Tetragonal Ti2RuPtBi2 from first principles

This crystal was modelled from Ti2RuNiSb2 (I-42d) by replacing Sb by Bi, then replacing Ni by Pt.

How was it computed?
VASP relaxed the cell in HSE06, with PBE PAW potentials (Ti_sv, Ru_pv, Pt, Bi_d), a 450 eV cutoff, Gaussian smearing of 0.02 eV, 25% exact exchange screened at 0.2 1/Å, and energies, forces and stresses corrected to twice the k-points along each axis by r2SCAN's change. A copy was also relaxed with r2SCAN (VASP) and the machine-learned potential MACE-MPA-0.

Computing times, on virtual CPUs of a shared Intel Xeon server
Method | k-points | One run
HSE06 (VASP) | 3×3×3 | 25 min on 16 CPUs
r2SCAN (VASP) | 6×6×6 | 3.5 min on 16 CPUs
HSE12 (VASP) | 3×3×3 | 15 min on 16 CPUs
MACE-MPA-0 | n/a | under 1 s on 1 CPU
One run is the wall time to compute the 12-atom cell from scratch, at fixed geometry with those k-points, plus any analysis of its bands, orbitals and charges, which differs between methods. Semilocal runs correct the energies, forces and stresses of HSE06 (VASP) for a coarse k-mesh, and a single run's time leaves them out.

Spin-orbit coupling is left out of the properties listed below, though the crystal holds Bi and Pt. The HSE06 k-mesh is coarse, which can put its gap about 0.05 eV off.

Where are the atoms?
The crystal is tetragonal (I-42d). Its primitive cell in extended XYZ format, in Å:
12
Lattice="-3.1264 3.1264 6.2303 3.1264 -3.1264 6.2303 3.1264 3.1264 -6.2303" pbc="T T T"
Ti 1.563 1.51 4.673
Ti 4.636 1.563 1.558
Ti 1.563 1.616 -1.558
Ti -1.51 1.563 7.788
Pt 0 3.126 3.115
Pt 0 0 0
Ru 3.126 0 3.115
Ru 0 0 6.23
Bi 1.563 -1.524 4.673
Bi 1.602 1.563 1.558
Bi 1.563 4.651 -1.558
Bi 1.524 1.563 7.788

What does the calculation predict?
Band gap (eV): HSE06 gives 1.31, r2SCAN gives 0.98
Formation energy (eV/atom): HSE06 gives −0.601, r2SCAN gives −0.504, MACE-MPA-0 gives −0.379
Volume per atom (Å³): HSE06 gives 20.30, r2SCAN gives 20.69, MACE-MPA-0 gives 21.01
Bulk modulus (GPa): MACE-MPA-0 gives 118

In HSE06 the valence edge is mainly Ti d. mTASK in the program VASP has no result, as it failed a test of convergence.

What is known of its stability?
At 0 K, MACE-MPA-0 finds no imaginary vibration at the zone centre.